Relaxed structures: MgCdZnS3

In MgCdZnS3, one S atom in 12 (next to 3 Cd and 3 Zn) was replaced by Se, Br or Te. All runs used one cell of 24 atoms, in which the atoms and the lattice relaxed.

Se substituting for S (next to 3 Cd and 3 Zn) in MgCdZnS3 (P3m1), 1 in 12, relaxed in PBEsol (GPAW):
{"group": "P3m1", "cell": {"a": 7.383, "c": 9.061}, "sites": [["Cd", "1c", "2/3", "1/3", 0.3301], ["Cd", "3d", 0.1686, 0.3371, 0.3338], ["Mg", "1a", 0, 0, 0.6742], ["Mg", "3d", 0.0011, 0.5006, 0.6733], ["S", "1b", "1/3", "2/3", 0.509], ["S", "1c", "2/3", "1/3", 0.8409], ["S", "3d", 0.1676, 0.3353, 0.8391], ["S", "3d", 0.3349, 0.1674, 0.5117], ["S", "3d", 0.5, 0.0001, 0.1491], ["Se", "1a", 0, 0, 0.149], ["Zn", "1b", "1/3", "2/3", 0.996], ["Zn", "3d", 0.3423, 0.1712, 0.9933]]}

Br substituting for S (next to 3 Cd and 3 Zn) in MgCdZnS3 (P3m1), 1 in 12, relaxed in PBEsol (GPAW):
{"group": "P3m1", "cell": {"a": 7.415, "c": 9.078}, "sites": [["Br", "1a", 0, 0, 0.1529], ["Cd", "1c", "2/3", "1/3", 0.3292], ["Cd", "3d", 0.1746, 0.3492, 0.3382], ["Mg", "1a", 0, 0, 0.6736], ["Mg", "3d", 0.001, 0.5005, 0.6732], ["S", "1b", "1/3", "2/3", 0.5199], ["S", "1c", "2/3", "1/3", 0.8327], ["S", "3d", 0.0001, 0.5, 0.1498], ["S", "3d", 0.1657, 0.3313, 0.8424], ["S", "3d", 0.3325, 0.1663, 0.5091], ["Zn", "1b", "1/3", "2/3", 0.9972], ["Zn", "3d", 0.3541, 0.177, 0.9855]]}

Te substituting for S (next to 3 Cd and 3 Zn) in MgCdZnS3 (P3m1), 1 in 12, relaxed in PBEsol (GPAW):
{"group": "P3m1", "cell": {"a": 7.433, "c": 9.148}, "sites": [["Cd", "1c", "2/3", "1/3", 0.3295], ["Cd", "3d", 0.1716, 0.3433, 0.3404], ["Mg", "1a", 0, 0, 0.6744], ["Mg", "3d", 0.0008, 0.5004, 0.6743], ["S", "1b", "1/3", "2/3", 0.507], ["S", "1c", "2/3", "1/3", 0.837], ["S", "3d", 0.1686, 0.3371, 0.8362], ["S", "3d", 0.3385, 0.1692, 0.5147], ["S", "3d", 0.5016, 0.0031, 0.145], ["Te", "1a", 0, 0, 0.1541], ["Zn", "1b", "1/3", "2/3", 0.9959], ["Zn", "3d", 0.3554, 0.1777, 0.9902]]}
